Relaxed structures: CdV2O6

In CdV2O6, a fraction x of the V atoms was replaced by Nb. Every composition used one cell of 9 atoms with 2 of these sites, and the atoms and the lattice relaxed.

CdV2O6 (Amm2), relaxed in SG4 (VASP):
{"group": "Amm2", "cell": {"a": 5.179, "b": 5.832, "c": 10.291}, "sites": [["Cd", "2a", 0, 0, 0.9965], ["O", "2a", 0, 0, 0.7865], ["O", "2b", 0.5, 0, 0.3598], ["O", "8f", 0.2447, 0.2064, 0.5689], ["V", "2a", 0, 0, 0.627], ["V", "2b", 0.5, 0, 0.5139]]}

CdNbVO6 (Amm2), relaxed in PBEsol (Quantum ESPRESSO):
{"group": "Amm2", "cell": {"a": 5.298, "b": 5.745, "c": 10.943}, "sites": [["Cd", "2a", 0, 0, 0.9874], ["Nb", "2a", 0, 0, 0.6316], ["O", "2a", 0, 0, 0.795], ["O", "2b", 0.5, 0, 0.3693], ["O", "8f", 0.2525, 0.2144, 0.5655], ["V", "2b", 0.5, 0, 0.5138]]}

CdNbVO6 (Amm2), relaxed in r2SCAN (VASP):
{"group": "Amm2", "cell": {"a": 5.309, "b": 5.786, "c": 10.948}, "sites": [["Cd", "2a", 0, 0, 0.9891], ["Nb", "2a", 0, 0, 0.6322], ["O", "2a", 0, 0, 0.7954], ["O", "2b", 0.5, 0, 0.3679], ["O", "8f", 0.2525, 0.2127, 0.5654], ["V", "2b", 0.5, 0, 0.513]]}

CdNbVO6 (Amm2), relaxed in SG4 (VASP):
{"group": "Amm2", "cell": {"a": 5.305, "b": 5.771, "c": 10.96}, "sites": [["Cd", "2a", 0, 0, 0.9874], ["Nb", "2a", 0, 0, 0.6314], ["O", "2a", 0, 0, 0.7943], ["O", "2b", 0.5, 0, 0.3696], ["O", "8f", 0.252, 0.2134, 0.5656], ["V", "2b", 0.5, 0, 0.5142]]}

CdNb2O6 (Amm2), relaxed in PBEsol (Quantum ESPRESSO):
{"group": "Amm2", "cell": {"a": 5.557, "b": 5.878, "c": 10.707}, "sites": [["Cd", "2a", 0, 0, 0.9972], ["Nb", "2a", 0, 0, 0.6327], ["Nb", "2b", 0.5, 0, 0.5097], ["O", "2a", 0, 0, 0.7991], ["O", "2b", 0.5, 0, 0.3498], ["O", "8f", 0.2416, 0.2142, 0.5677]]}

CdNb2O6 (Amm2), relaxed in r2SCAN (VASP):
{"group": "Amm2", "cell": {"a": 5.57, "b": 5.935, "c": 10.663}, "sites": [["Cd", "2a", 0, 0, 0.0009], ["Nb", "2a", 0, 0, 0.6333], ["Nb", "2b", 0.5, 0, 0.5082], ["O", "2a", 0, 0, 0.8001], ["O", "2b", 0.5, 0, 0.3475], ["O", "8f", 0.2416, 0.2121, 0.5673]]}

CdNb2O6 (Amm2), relaxed in SG4 (VASP):
{"group": "Amm2", "cell": {"a": 5.562, "b": 5.895, "c": 10.741}, "sites": [["Cd", "2a", 0, 0, 0.9967], ["Nb", "2a", 0, 0, 0.6324], ["Nb", "2b", 0.5, 0, 0.5105], ["O", "2a", 0, 0, 0.7981], ["O", "2b", 0.5, 0, 0.3511], ["O", "8f", 0.2413, 0.2134, 0.5676]]}
